Relaxed structures: TiIrO4

One point defect at a time was put into TiIrO4: Ir-on-Ti antisite; Ti-on-Ir antisite. The perfect cell has 48 atoms. Its lattice was held, and the atoms relaxed.

TiIrO4 (Pmn21), relaxed in r2SCAN+SOC:
{"group": "Pmn2_1", "cell": {"a": 3.064, "b": 9.123, "c": 4.547}, "sites": [["Ir", "2a", 0, 0.6232, 0.9994], ["O", "2a", 0, 0.2779, 0.6967], ["O", "2a", 0, 0.4733, 0.3057], ["O", "2a", 0, 0.7783, 0.6948], ["O", "2a", 0, 0.9695, 0.3051], ["Ti", "2a", 0, 0.1236, 0.9984]]}

A neutral Ir-on-Ti antisite in TiIrO4 (Pmn21), 48-atom cell, relaxed in r2SCAN:
48
Lattice="6.1311 0 -4.5308 -6.1311 0 -4.5308 0 9.1263 0" pbc="T T T"
O -0.007 2.018 -7.687
O -0.004 6.578 -7.684
Ti 1.495 1.091 -6.767
Ti -1.533 1.151 -6.8
Ir -1.533 5.681 -6.789
Ir 1.524 5.686 -6.789
O -3.058 0.278 -5.91
O -0.008 0.278 -5.91
O 3.029 0.284 -5.896
O -3.062 4.808 -5.909
O -0.004 4.808 -5.909
O 3.058 4.816 -5.914
O -4.6 2.545 -5.429
O -1.533 2.533 -5.423
O 1.535 2.545 -5.429
O 4.598 2.573 -5.431
O -4.599 7.105 -5.415
O -1.533 7.105 -5.403
O 1.534 7.105 -5.415
O 4.598 7.112 -5.425
Ir -3.069 3.436 -4.528
Ir 0.004 3.436 -4.528
Ir 3.064 3.437 -4.537
Ti -3.07 7.982 -4.503
Ti 0.004 7.982 -4.503
Ti 3.076 8.006 -4.54
O -4.611 4.315 -3.655
O 1.546 4.315 -3.655
O 4.598 4.31 -3.654
O 4.598 8.848 -3.654
O -1.533 4.303 -3.641
O -4.594 8.838 -3.64
O 1.529 8.838 -3.64
O -1.533 8.859 -3.64
O -3.116 2.044 -3.171
O 0.051 2.044 -3.171
O 3.072 2.018 -3.156
O -3.066 6.575 -3.157
O 0.001 6.575 -3.157
O 3.069 6.578 -3.154
Ir -1.533 1.198 -2.283
Ir -1.533 5.676 -2.259
Ir 1.542 5.686 -2.258
Ti 1.571 1.091 -2.236
O 0.037 0.284 -1.365
O 0.007 4.816 -1.383
Ir 0.001 3.437 -0.006
Ti -0.011 8.006 -0.009

A neutral Ir-on-Ti antisite in TiIrO4 (Pmn21), 48-atom cell, relaxed in PBEsol:
48
Lattice="6.1135 0 -4.5191 -6.1135 0 -4.5191 0 9.1024 0" pbc="T T T"
O -0.005 2.016 -7.671
O -0.004 6.558 -7.661
Ti -1.528 1.146 -6.782
Ir -1.528 5.666 -6.77
Ir 1.52 5.671 -6.771
Ti 1.488 1.087 -6.747
O -3.046 0.28 -5.895
O -0.011 0.28 -5.895
O 3.029 0.287 -5.883
O -3.054 4.796 -5.895
O -0.003 4.796 -5.895
O 3.05 4.804 -5.9
O -4.586 2.539 -5.41
O -1.528 2.531 -5.406
O 1.53 2.539 -5.41
O 4.585 2.568 -5.418
O -4.586 7.082 -5.405
O -1.528 7.083 -5.391
O 1.53 7.082 -5.405
O 4.585 7.087 -5.413
Ir -3.06 3.428 -4.516
Ir 0.003 3.428 -4.516
Ir 3.055 3.428 -4.525
Ti -3.062 7.961 -4.491
Ti 0.005 7.961 -4.491
Ti 3.067 7.987 -4.527
O -4.597 4.304 -3.646
O -1.528 4.293 -3.633
O 1.541 4.304 -3.646
O 4.585 4.298 -3.645
O -4.581 8.811 -3.633
O -1.528 8.84 -3.629
O 1.525 8.811 -3.633
O 4.585 8.821 -3.645
O -3.106 2.041 -3.163
O 0.049 2.041 -3.163
O 3.061 2.016 -3.152
O -3.057 6.555 -3.144
O 0 6.555 -3.144
O 3.061 6.558 -3.142
Ir -1.528 1.197 -2.281
Ir -1.528 5.661 -2.252
Ir 1.537 5.671 -2.252
Ti 1.568 1.087 -2.228
O 0.028 0.287 -1.364
O 0.007 4.804 -1.381
Ir 0.002 3.428 -0.006
Ti -0.011 7.987 -0.008

A neutral Ir-on-Ti antisite in TiIrO4 (Pmn21), 48-atom cell, relaxed in r2SCAN+SOC:
48
Lattice="6.1271 0 -4.5469 -6.1271 0 -4.5469 0 9.1234 0" pbc="T T T"
O -0.009 2.022 -7.707
O -0.004 6.588 -7.709
Ti -1.532 1.146 -6.826
Ti 1.494 1.093 -6.792
Ir -1.532 5.686 -6.814
Ir 1.523 5.688 -6.815
O -3.056 0.272 -5.937
O -0.008 0.272 -5.937
O 3.025 0.276 -5.923
O -3.059 4.801 -5.933
O -0.005 4.801 -5.933
O 3.056 4.808 -5.938
O -4.596 2.535 -5.444
O -1.532 2.523 -5.434
O 1.533 2.535 -5.444
O 4.595 2.56 -5.446
O -4.596 7.098 -5.429
O -1.532 7.1 -5.417
O 1.532 7.098 -5.429
O 4.595 7.107 -5.438
Ir 3.063 3.433 -4.552
Ti 3.073 8.004 -4.555
Ir -3.067 3.431 -4.544
Ir 0.003 3.431 -4.544
Ti -3.069 7.981 -4.522
Ti 0.006 7.981 -4.522
O -4.606 4.321 -3.671
O -1.532 4.307 -3.656
O 1.543 4.321 -3.671
O 4.595 4.317 -3.669
O -4.592 8.842 -3.659
O 1.529 8.842 -3.659
O -1.532 8.859 -3.66
O 4.595 8.853 -3.673
O -3.114 2.044 -3.177
O 0.051 2.044 -3.177
O 3.072 2.022 -3.16
O -3.065 6.582 -3.165
O 0.002 6.582 -3.165
O 3.068 6.588 -3.162
Ir -1.532 1.188 -2.292
Ir -1.532 5.68 -2.268
Ir 1.54 5.688 -2.268
Ti 1.57 1.093 -2.245
O 0.038 0.276 -1.376
O 0.008 4.808 -1.392
Ir 0.001 3.433 -0.005
Ti -0.009 8.004 -0.008

A neutral Ti-on-Ir antisite in TiIrO4 (Pmn21), 48-atom cell, relaxed in r2SCAN:
48
Lattice="6.1311 0 -4.5308 -6.1311 0 -4.5308 0 9.1263 0" pbc="T T T"
Ir 0 3.443 -9.052
O 0 1.999 -7.712
O 0 6.581 -7.686
Ti -1.543 1.114 -6.802
Ti 1.543 1.114 -6.802
Ir -1.532 5.684 -6.805
Ir 1.532 5.684 -6.805
O -3.065 0.281 -5.911
O 0 0.267 -5.925
O 3.065 0.281 -5.911
O -3.051 4.822 -5.916
O 0 4.792 -5.929
O 3.051 4.822 -5.916
O -1.491 2.531 -5.45
O 1.491 2.531 -5.45
O -4.589 2.559 -5.417
O 4.589 2.559 -5.417
O -4.596 7.113 -5.397
O -1.525 7.093 -5.421
O 1.525 7.093 -5.421
O 4.596 7.113 -5.397
Ti 0 3.381 -4.561
Ir -3.027 3.455 -4.533
Ir 3.027 3.455 -4.533
Ti -3.055 7.994 -4.522
Ti 0 8.004 -4.518
Ti 3.055 7.994 -4.522
O -4.586 4.311 -3.655
O 4.586 4.311 -3.655
O -1.462 4.324 -3.638
O 1.462 4.324 -3.638
O -4.585 8.841 -3.637
O -1.525 8.846 -3.642
O 1.525 8.846 -3.642
O 4.585 8.841 -3.637
O -3.045 2.029 -3.155
O 3.045 2.029 -3.155
O -3.045 6.579 -3.159
O 3.045 6.579 -3.159
O 0 2.012 -3.139
O 0 6.593 -3.127
Ti -1.526 1.154 -2.254
Ti 1.526 1.154 -2.254
Ir -1.53 5.69 -2.244
Ir 1.53 5.69 -2.244
O 0 0.282 -1.353
O 0 4.832 -1.353
Ti 0 8.008 -0.005

A neutral Ti-on-Ir antisite in TiIrO4 (Pmn21), 48-atom cell, relaxed in PBEsol:
48
Lattice="6.1135 0 -4.5191 -6.1135 0 -4.5191 0 9.1024 0" pbc="T T T"
Ir 0 3.434 -9.027
O 0 1.997 -7.695
O 0 6.562 -7.666
Ti -1.539 1.108 -6.784
Ti 1.539 1.108 -6.784
Ir -1.527 5.669 -6.788
Ir 1.527 5.669 -6.788
O -3.058 0.282 -5.898
O 0 0.27 -5.912
O 3.058 0.282 -5.898
O -3.042 4.811 -5.9
O 0 4.781 -5.919
O 3.042 4.811 -5.9
O -1.493 2.525 -5.439
O 1.493 2.525 -5.439
O -4.573 2.558 -5.396
O 4.573 2.558 -5.396
O -4.583 7.09 -5.386
O -1.52 7.07 -5.411
O 1.52 7.07 -5.411
O 4.583 7.09 -5.386
Ti 0 3.369 -4.551
Ir -3.013 3.447 -4.519
Ir 3.013 3.447 -4.519
Ti -3.045 7.971 -4.513
Ti 0 7.986 -4.502
Ti 3.045 7.971 -4.513
O -4.57 4.299 -3.647
O -1.455 4.315 -3.625
O 1.455 4.315 -3.625
O 4.57 4.299 -3.647
O -4.57 8.813 -3.629
O -1.521 8.819 -3.634
O 1.521 8.819 -3.634
O 4.57 8.813 -3.629
O -3.033 2.028 -3.151
O 3.033 2.028 -3.151
O 0 2.007 -3.133
O -3.037 6.559 -3.146
O 0 6.574 -3.115
O 3.037 6.559 -3.146
Ti -1.521 1.15 -2.247
Ti 1.521 1.15 -2.247
Ir -1.526 5.675 -2.236
Ir 1.526 5.675 -2.236
O 0 0.287 -1.347
O 0 4.821 -1.349
Ti 0 7.99 0

A neutral Ti-on-Ir antisite in TiIrO4 (Pmn21), 48-atom cell, relaxed in r2SCAN+SOC:
48
Lattice="6.1271 0 -4.5469 -6.1271 0 -4.5469 0 9.1234 0" pbc="T T T"
Ir 0 3.436 -9.085
O 0 2.002 -7.731
O 0 6.586 -7.713
Ti -1.54 1.112 -6.825
Ti 1.54 1.112 -6.825
Ir -1.531 5.688 -6.828
Ir 1.531 5.688 -6.828
O 0 0.261 -5.951
O 0 4.789 -5.951
O -3.062 0.275 -5.937
O 3.062 0.275 -5.937
O -3.05 4.811 -5.94
O 3.05 4.811 -5.94
O -1.489 2.524 -5.464
O 1.489 2.524 -5.464
O -4.585 2.546 -5.433
O 4.585 2.546 -5.433
O -4.593 7.106 -5.414
O -1.524 7.089 -5.433
O 1.524 7.089 -5.433
O 4.593 7.106 -5.414
Ti 0 3.381 -4.575
Ir -3.025 3.448 -4.548
Ir 3.025 3.448 -4.548
Ti -3.053 7.996 -4.538
Ti 0 8.001 -4.535
Ti 3.053 7.996 -4.538
O -4.581 4.315 -3.668
O -1.462 4.329 -3.658
O 1.462 4.329 -3.658
O 4.581 4.315 -3.668
O -4.583 8.843 -3.656
O 4.583 8.843 -3.656
O -1.525 8.85 -3.661
O 1.525 8.85 -3.661
O -3.046 2.029 -3.161
O 3.046 2.029 -3.161
O -3.046 6.587 -3.166
O 3.046 6.587 -3.166
O 0 2.018 -3.145
O 0 6.603 -3.136
Ti -1.524 1.152 -2.262
Ti 1.524 1.152 -2.262
Ir -1.529 5.691 -2.255
Ir 1.529 5.691 -2.255
O 0 0.275 -1.366
O 0 4.822 -1.362
Ti 0 8.004 -0.007
